Relaxed structures: YAlSn2

One point defect at a time was put into YAlSn2: Al-on-Sn antisite; Y-on-Sn antisite. The perfect cell has 32 atoms. Its lattice was held, and the atoms relaxed.

A neutral Al-on-Sn antisite in YAlSn2 (P4/mmm), 32-atom cell, relaxed in r2SCAN:
{"group": "Immm", "cell": {"a": 9.195, "b": 9.195, "c": 17.915}, "sites": [["Al", "2a", 0, 0, 0], ["Al", "8l", 0, 0.2431, 0.1211], ["Al", "8l", 0, 0.2507, 0.376], ["Sn", "2b", 0, 0.5, 0.5], ["Sn", "2c", 0, 0, 0.5], ["Sn", "2d", 0, 0.5, 0], ["Sn", "4i", 0, 0, 0.2509], ["Sn", "4j", 0, 0.5, 0.2496], ["Sn", "8k", 0.25, 0.25, 0.25], ["Sn", "8n", 0.2394, 0.2444, 0], ["Y", "8m", 0.2486, 0, 0.125], ["Y", "8m", 0.2499, 0.5, 0.1236]]}

A neutral Al-on-Sn antisite in YAlSn2 (P4/mmm), 32-atom cell, relaxed in PBEsol:
{"group": "Immm", "cell": {"a": 9.087, "b": 9.087, "c": 17.828}, "sites": [["Al", "2a", 0, 0, 0], ["Al", "8l", 0, 0.2443, 0.122], ["Al", "8l", 0, 0.2507, 0.3764], ["Sn", "2b", 0, 0.5, 0.5], ["Sn", "2c", 0, 0, 0.5], ["Sn", "2d", 0, 0.5, 0], ["Sn", "4i", 0, 0, 0.2511], ["Sn", "4j", 0, 0.5, 0.2498], ["Sn", "8k", 0.25, 0.25, 0.25], ["Sn", "8n", 0.2411, 0.2451, 0], ["Y", "8m", 0.2481, 0, 0.1249], ["Y", "8m", 0.2498, 0.5, 0.1236]]}

A neutral Y-on-Sn antisite in YAlSn2 (P4/mmm), 32-atom cell, relaxed in r2SCAN:
{"group": "Immm", "cell": {"a": 9.195, "b": 9.195, "c": 17.915}, "sites": [["Al", "8l", 0, 0.2442, 0.1241], ["Al", "8l", 0, 0.2464, 0.3765], ["Sn", "2b", 0, 0.5, 0.5], ["Sn", "2c", 0, 0, 0.5], ["Sn", "2d", 0, 0.5, 0], ["Sn", "4i", 0, 0, 0.2484], ["Sn", "4j", 0, 0.5, 0.2424], ["Sn", "8k", 0.25, 0.25, 0.25], ["Sn", "8n", 0.2428, 0.2427, 0], ["Y", "2a", 0, 0, 0], ["Y", "8m", 0.2323, 0.5, 0.368], ["Y", "8m", 0.2441, 0, 0.3761]]}

A neutral Y-on-Sn antisite in YAlSn2 (P4/mmm), 32-atom cell, relaxed in PBEsol:
{"group": "Immm", "cell": {"a": 9.087, "b": 9.087, "c": 17.828}, "sites": [["Al", "8l", 0, 0.2442, 0.1245], ["Al", "8l", 0, 0.2467, 0.3764], ["Sn", "2b", 0, 0.5, 0.5], ["Sn", "2c", 0, 0, 0.5], ["Sn", "2d", 0, 0.5, 0], ["Sn", "4i", 0, 0, 0.2496], ["Sn", "4j", 0, 0.5, 0.2438], ["Sn", "8k", 0.25, 0.25, 0.25], ["Sn", "8n", 0.2445, 0.2433, 0], ["Y", "2a", 0, 0, 0], ["Y", "8m", 0.2348, 0.5, 0.3683], ["Y", "8m", 0.2458, 0, 0.3759]]}
